Crystal record: V6AgAu (Pm-3)

This crystal was modelled from Ti3Au (Pm-3n) by making a 1 + 1 superlattice of Au and Ag (111) planes, then replacing Ti by V.

Method
r2SCAN: meta-GGA DFT (VASP), gave the structure
HSE06: hybrid DFT (VASP), at the r2SCAN geometry
PBEsol: plane-wave DFT (VASP), relaxed for itself
PET-MAD-S 1.6: machine-learned potential, relaxed for itself

Computing times, on virtual CPUs of a shared Intel Xeon server
Method | k-points | One run
r2SCAN (VASP) | 8×8×8 | not given
PBEsol (VASP) | 8×8×8 | not given
MS2 (VASP) | 8×8×8 | not given
HSE06 (VASP) | 6×6×6 | not given
PET-MAD-S 1.6 | n/a | under 1 s on 1 CPU
PBEsol+DMFT (w2dynamics) | 10×10×10 | 5.5 min on 8 CPUs
One run is the wall time to compute the 8-atom cell from scratch, at fixed geometry with those k-points, plus any analysis of its bands, orbitals and charges, which differs between methods. HSE06 (VASP) takes its exact exchange from every second k-point along each axis. DMFT's k-points and times are for primitive cells, which can have fewer atoms, and one run covers its bands and all the iterations of its loop.

HSE06 tends to make a metal's bands too wide and its moments too large, so a GGA is often nearer to measurement. The density of states is a broadened average over interpolated bands, and can be 20% or more from the value at the Fermi level itself.

Structure
data_V6AgAu
_symmetry_space_group_name_H-M 'Pm-3'
_symmetry_Int_Tables_number 200
_cell_length_a 4.845
_cell_length_b 4.845
_cell_length_c 4.845
_cell_angle_alpha 90
_cell_angle_beta 90
_cell_angle_gamma 90
loop_
_atom_site_label
_atom_site_fract_x
_atom_site_fract_y
_atom_site_fract_z
V1 0 0.5 0.2519
Ag1 0 0 0
Au1 0.5 0.5 0.5

Stability
At 0 K, PET-MAD-S 1.6 finds no imaginary vibration in a supercell of 64 atoms. In r2SCAN it is unstable against its elements.

Properties
Method | Formation energy (eV/atom) | Volume per atom (Å³) | Bulk modulus (GPa) | Density of states at E_F (states/eV per atom)
r2SCAN | 0.107 | 14.22 | n/a | 1.57
HSE06 | n/a | n/a | n/a | 0.67
PBEsol | 0.080 | 13.89 | n/a | 1.72
PET-MAD-S 1.6 | 0.123 | 14.32 | 173 | n/a

It has no band gap in r2SCAN, and the states at the Fermi level are mainly V d. It has none in HSE06 either. Dynamical mean-field theory (PBEsol+DMFT in w2dynamics; U = 4.9 eV and J = 0.64 eV on V d) describes the paramagnet at 600 K. Such results depend on U and J. The paramagnet is a Fermi liquid. It has a mass enhancement of 1.5 and no large unscreened d moment.